Li5FeSi2O8 (C2)

The starting structure is that of Li5AlSi2O8 (C2), with Al replaced by Fe.

Method
VASP relaxed the atoms and the lattice in PBE+U, with PBE PAW potentials (Li_sv, O, Si, Fe_pv), a 520 eV cutoff, Gaussian smearing of 0.05 eV, U = 5.3 eV on Fe d and 4×4×4 k-points along the computed cell's own vectors. r2SCAN was run once at that geometry, with no U, from the same starting spins. The spins are collinear and spin–orbit coupling is left out, so no moment has an orbital part. An atom's moment is the part within a sphere round it, so the atoms' moments needn't add up to the cell's. In a test, such moments on V to Ni lay typically 0.2 to 0.4 μB from measured ordered moments.

Computing times, on virtual CPUs of a shared server
Method | k-points | Work | Runs | Total CPU time
PBE+U (VASP) | 4×4×4 | 1 cell of 16 atoms, relaxed | 2 | 6.2 min
r2SCAN (VASP) | 4×4×4 | 1 cell of 16 atoms, fixed geometry | 1 | 13 min
A total includes any relaxation, mostly from another method's geometry, and further runs for band edges, spin states, other properties or references, whose cells and meshes can differ.

The PBE+U formation energy is against the pure elements, each relaxed by the same method but with no U on Fe. It includes the fitted corrections of Wang et al. (2021) that the Materials Project uses: −0.687 eV for each O and −2.256 eV for each Fe. In a test on known compounds, such values lay typically 0.05 eV per atom from measured enthalpies, and over 0.18 in one case of ten. It doesn't show whether the crystal is stable against other compounds.

Results
Net spin moment of the 16-atom cell: PBE+U gives 5.00 μB, r2SCAN gives 5.00 μB
Formation energy: PBE+U gives −2.654 eV/atom
Volume: PBE+U gives 10.84 Å³ per atom

In PBE+U the state given has parallel spins, and a gap at the computed k-points. Its spins started with sizes of 5 μB on Fe. The crystal was relaxed from a start with parallel spins. No other order was tried, so the true one is left open. The relaxation kept the symmetry of the atoms and their starting spins. Any distortions of under 0.02 Å were then averaged out.

Structure
The crystal is monoclinic, C2 (No. 5), with a = 7.380 Å, b = 7.486 Å, c = 6.276 Å, β = 90.4°. These and the sites are of the conventional cell, and the computed one has 16 atoms.

Element | Site | Position | Spin moment in PBE+U (μB) | Spin moment in r2SCAN (μB)
Li | 2a | 0, 0.3301, 0 | 0.00 | 0.00
Li | 2b | 0, 0.6980, 1/2 | 0.00 | 0.00
Li | 2a | 0, 0.6817, 0 | 0.00 | 0.00
Li | 4c | 0.3153, 0.4824, 0.2362 | 0.00 | 0.00
O | 4c | 0.0465, 0.1813, 0.2594 | 0.13 | 0.17
O | 4c | 0.0309, 0.8316, 0.2500 | 0.01 | 0.01
O | 4c | 0.3031, 0.0013, 0.0356 | 0.01 | 0.01
O | 4c | 0.1943, 0.4919, 0.5330 | 0.12 | 0.16
Si | 4c | 0.1756, 0.9944, 0.2438 | 0.01 | 0.01
Fe | 2b | 0, 0.3241, 1/2 | 4.24 | 4.05